Relaxed structures: In2GaAlAs4

One point defect at a time was put into In2GaAlAs4: Ga-on-Al antisite; As vacancy (next to 3 Al and 1 Ga); Al-on-In antisite (site 1 of 2). The perfect cell has 32 atoms. Its lattice was held, and the atoms relaxed.

A neutral Ga-on-Al antisite in In2GaAlAs4 (R3m), 32-atom cell, relaxed in r2SCAN (VASP):
{"group": "R3m", "cell": {"a": 8.326, "c": 40.982}, "sites": [["Al", "9b", 0.1669, 0.3338, 0.3356], ["As", "3a", 0, 0, 0.188], ["As", "3a", 0, 0, 0.4329], ["As", "3a", 0, 0, 0.6873], ["As", "3a", 0, 0, 0.9424], ["As", "9b", 0, 0.5, 0.9426], ["As", "9b", 0.0001, 0.5, 0.1879], ["As", "9b", 0.1667, 0.3334, 0.7663], ["As", "9b", 0.167, 0.334, 0.0207], ["Ga", "3a", 0, 0, 0.0023], ["Ga", "3a", 0, 0, 0.7475], ["Ga", "9b", 0.0002, 0.5001, 0.7475], ["In", "3a", 0, 0, 0.252], ["In", "3a", 0, 0, 0.4974], ["In", "9b", 0, 0.5, 0.4975], ["In", "9b", 0.0003, 0.5001, 0.252]]}

A neutral Ga-on-Al antisite in In2GaAlAs4 (R3m), 32-atom cell, relaxed in PBEsol (VASP):
{"group": "R3m", "cell": {"a": 8.313, "c": 40.867}, "sites": [["Al", "9b", 0.0003, 0.5001, 0.4976], ["As", "3a", 0, 0, 0.0672], ["As", "3a", 0, 0, 0.3121], ["As", "3a", 0, 0, 0.5577], ["As", "3a", 0, 0, 0.8127], ["As", "9b", 0.1667, 0.3333, 0.4004], ["As", "9b", 0.1667, 0.3334, 0.8909], ["As", "9b", 0.1667, 0.3334, 0.6454], ["As", "9b", 0.1667, 0.3334, 0.146], ["Ga", "3a", 0, 0, 0.4977], ["Ga", "3a", 0, 0, 0.7523], ["Ga", "9b", 0.1668, 0.3337, 0.0857], ["In", "3a", 0, 0, 0.0027], ["In", "3a", 0, 0, 0.248], ["In", "9b", 0.1667, 0.3334, 0.336], ["In", "9b", 0.1668, 0.3335, 0.5814]]}

A neutral As vacancy (next to 3 Al and 1 Ga) in In2GaAlAs4 (R3m), 32-atom cell, relaxed in r2SCAN (VASP):
31
Lattice="8.3255 0 0 -4.1628 -7.2101 0 4.1628 2.4034 -13.6607" pbc="T T T"
In 8.29 -4.814 -13.548
In 6.229 -1.198 -13.498
In 10.353 -1.187 -13.49
In 8.3 2.368 -13.49
As -0.046 -4.82 -10.908
As 4.088 -4.965 -10.815
As 1.895 -1.168 -10.815
As 6.156 -1.24 -10.845
Ga 6.134 -3.665 -10.214
Ga 2.086 -3.59 -10.206
Ga 4.044 -0.046 -10.214
Ga 8.076 -0.131 -9.513
As 2.095 -3.585 -7.733
As 6.235 -3.551 -7.727
As 4.194 -0.015 -7.727
Al 8.347 -2.333 -7.104
Al 6.305 1.204 -7.104
Al 4.143 -2.402 -6.904
Al -1.681 -5.765 -6.781
As 2.13 -6.003 -4.612
As 0.018 -2.344 -4.612
As 4.185 -2.378 -4.471
As -2.056 -5.981 -4.428
In 4.144 -4.779 -3.499
In 0.077 -4.749 -3.502
In 2.085 -1.213 -3.499
In 6.282 -1.167 -3.521
As 4.132 -4.808 -0.868
As 2.054 -1.209 -0.868
As 6.215 -1.206 -0.888
As -0.027 -4.809 -0.811

A neutral As vacancy (next to 3 Al and 1 Ga) in In2GaAlAs4 (R3m), 32-atom cell, relaxed in PBEsol (VASP):
31
Lattice="8.3129 0 0 -4.1565 -7.1992 0 4.1565 2.3997 -13.6222" pbc="T T T"
In 8.273 -4.81 -13.498
In 6.22 -1.196 -13.459
In 10.332 -1.187 -13.451
In 8.283 2.361 -13.451
As -0.046 -4.813 -10.867
As 4.073 -4.973 -10.778
As 1.875 -1.166 -10.778
As 6.135 -1.245 -10.812
Ga 6.119 -3.669 -10.192
Ga 2.08 -3.586 -10.173
Ga 4.027 -0.046 -10.192
Ga 8.054 -0.137 -9.499
As 2.085 -3.583 -7.705
As 6.23 -3.531 -7.71
As 4.202 -0.02 -7.71
Al 8.332 -2.277 -7.112
Al 6.34 1.174 -7.112
Al 4.133 -2.401 -6.881
Al -1.65 -5.739 -6.751
As 2.129 -5.994 -4.61
As 0.019 -2.339 -4.61
As -2.059 -5.976 -4.398
As 4.19 -2.368 -4.444
In 4.129 -4.768 -3.485
In 0.077 -4.742 -3.504
In 2.081 -1.22 -3.485
In 6.287 -1.157 -3.505
As 4.122 -4.806 -0.861
As 2.044 -1.207 -0.861
As 6.204 -1.205 -0.879
As -0.028 -4.802 -0.808

A neutral Al-on-In antisite (site 1 of 2) in In2GaAlAs4 (R3m), 32-atom cell, relaxed in r2SCAN (VASP):
{"group": "R3m", "cell": {"a": 8.326, "c": 40.982}, "sites": [["Al", "3a", 0, 0, 0.5021], ["Al", "3a", 0, 0, 0.9979], ["Al", "9b", 0.1667, 0.3334, 0.8357], ["As", "3a", 0, 0, 0.1873], ["As", "3a", 0, 0, 0.4416], ["As", "3a", 0, 0, 0.6882], ["As", "3a", 0, 0, 0.9364], ["As", "9b", 0.0001, 0.5, 0.9331], ["As", "9b", 0.0152, 0.5076, 0.6864], ["As", "9b", 0.167, 0.334, 0.7758], ["As", "9b", 0.1671, 0.3343, 0.5209], ["Ga", "3a", 0, 0, 0.2476], ["Ga", "9b", 0.1677, 0.3353, 0.5815], ["In", "3a", 0, 0, 0.7523], ["In", "9b", 0.0004, 0.5002, 0.9976], ["In", "9b", 0.002, 0.501, 0.7511]]}

A neutral Al-on-In antisite (site 1 of 2) in In2GaAlAs4 (R3m), 32-atom cell, relaxed in PBEsol (VASP):
{"group": "R3m", "cell": {"a": 8.313, "c": 40.867}, "sites": [["Al", "3a", 0, 0, 0.5022], ["Al", "3a", 0, 0, 0.9978], ["Al", "9b", 0.0001, 0.5, 0.9976], ["As", "3a", 0, 0, 0.0586], ["As", "3a", 0, 0, 0.3126], ["As", "3a", 0, 0, 0.5638], ["As", "3a", 0, 0, 0.8118], ["As", "9b", 0.0008, 0.5004, 0.0577], ["As", "9b", 0.0008, 0.5004, 0.3123], ["As", "9b", 0.1667, 0.3334, 0.9002], ["As", "9b", 0.1739, 0.3478, 0.1469], ["Ga", "3a", 0, 0, 0.2523], ["Ga", "9b", 0.002, 0.501, 0.2516], ["In", "3a", 0, 0, 0.7478], ["In", "9b", 0.1668, 0.3337, 0.8357], ["In", "9b", 0.1676, 0.3352, 0.0823]]}
